Relaxed structures: MgHgS2

In MgHgS2, every Mg atom was replaced by Be, Zn or Cd. Each began in the structure of MgHgS2, and the atoms and the lattice relaxed within its symmetry.

MgHgS2 (P4/mmm), relaxed in PBE:
{"group": "P4/mmm", "cell": {"a": 3.836, "c": 5.441}, "sites": [["Hg", "1a", 0, 0, 0], ["Mg", "1d", 0.5, 0.5, 0.5], ["S", "1b", 0, 0, 0.5], ["S", "1c", 0.5, 0.5, 0]]}

BeHgS2 (P4/mmm), unstable to distortion according to a learned potential, relaxed in PBE:
{"group": "P4/mmm", "cell": {"a": 3.728, "c": 5.14}, "sites": [["Be", "1d", 0.5, 0.5, 0.5], ["Hg", "1a", 0, 0, 0], ["S", "1b", 0, 0, 0.5], ["S", "1c", 0.5, 0.5, 0]]}

ZnHgS2 (P4/mmm), unstable to distortion according to a learned potential, relaxed in PBE:
{"group": "P4/mmm", "cell": {"a": 3.813, "c": 5.312}, "sites": [["Hg", "1a", 0, 0, 0], ["S", "1b", 0, 0, 0.5], ["S", "1c", 0.5, 0.5, 0], ["Zn", "1d", 0.5, 0.5, 0.5]]}

CdHgS2 (P4/mmm), unstable to distortion according to a learned potential, relaxed in PBE:
{"group": "P4/mmm", "cell": {"a": 3.914, "c": 5.528}, "sites": [["Cd", "1d", 0.5, 0.5, 0.5], ["Hg", "1a", 0, 0, 0], ["S", "1b", 0, 0, 0.5], ["S", "1c", 0.5, 0.5, 0]]}

CdHgS2 (P4/mmm), held on the lattice of MgHgS2, relaxed in PBE:
{"group": "P4/mmm", "cell": {"a": 3.836, "c": 5.441}, "sites": [["Cd", "1d", 0.5, 0.5, 0.5], ["Hg", "1a", 0, 0, 0], ["S", "1b", 0, 0, 0.5], ["S", "1c", 0.5, 0.5, 0]]}
